Trigonal Sc2Ge from first principles

This crystal was derived from Sc2C (P-3m1) by replacing C by Ge.

Method
The geometry is from r2SCAN+D3(BJ) (our DFT code, 500 eV cutoff) under symmetry constraints. Values from the hybrid HSE06+D3(BJ) (our DFT code) and rVV10 (our DFT code) follow a separate relaxation.

Computing times, on virtual CPUs of a shared AMD EPYC server
Method | k-points | One run
r2SCAN+D3(BJ) (our DFT code) | 12×12×6 | 24 s on 1 CPU
r2SCAN+D3(BJ) (VASP) | 12×12×6 | not given
rVV10 (our DFT code) | 12×12×6 | 18 s on 1 CPU
revTPSS (VASP) | 12×12×6 | not given
HISS (our DFT code) | 10×10×5 | 38 s on 2 CPUs
HSE06+D3(BJ) (our DFT code) | 10×10×5 | 48 s on 2 CPUs
RPA@r2SCAN (VASP) | n/a | not given
One run is the wall time to compute the 3-atom cell from scratch, at fixed geometry with those k-points, plus any analysis of its bands, orbitals and charges, which differs between methods. The RPA's time for a cell covers about twenty starts of its program, on the primitive cell and several k-meshes, which count as one run.

A machine-learned potential finds that this structure, once disturbed, distorts and gains at least 364 meV per atom. HSE06+D3(BJ) (our DFT code): In tests on layered crystals, this functional made a layer's own lattice about 1% too small, and put the layers about 3% too close. The Fermi velocity is from interpolated bands, which at times puts it 10 to 20% too low. HSE06+D3(BJ) tends to make a metal's bands too wide and its moments too large, so a GGA is often nearer to measurement. The density of states is a broadened average over interpolated bands, and can be 20% or more from the value at the Fermi level itself.

Properties
Property | r2SCAN+D3(BJ) | HSE06+D3(BJ) | rVV10
Formation energy (eV/atom) | −0.332 | −0.300 | −0.195
Volume per atom (Å³) | 24.94 | 24.19 | 25.11
Density of states at E_F (states/eV per atom) | 0.99 | 0.63 | 1.44
Highest phonon at Γ (cm⁻¹) | 238 | 257 | 219
Mean Fermi velocity (10⁵ m/s) | 2.1 | 2.4 | 1.9

It has no band gap in r2SCAN+D3(BJ), and the states at the Fermi level are mainly Sc d. It has none in HISS or HSE06+D3(BJ) either.

Stability
At 0 K, r2SCAN+D3(BJ) finds no imaginary vibration at the zone centre, though rVV10 finds almost no stiffness against one strain. The RPA's numerical error is about 5 meV per atom in a crystal with a clear gap and 15 in one without, or at times three times that, so it doesn't resolve smaller differences. In RPA@r2SCAN (VASP), at the r2SCAN+D3(BJ) geometry, this crystal's formation energy from the elements is −0.261 eV/atom.

Structure
The crystal is trigonal (P-3m1). Its primitive cell in fractional coordinates:
a, b, c = 3.798, 3.798, 5.988 Å; α, β, γ = 90°, 90°, 120°
Ge 0 0 0
Sc 0.3333 0.6667 0.2501
Sc 0.6667 0.3333 0.7499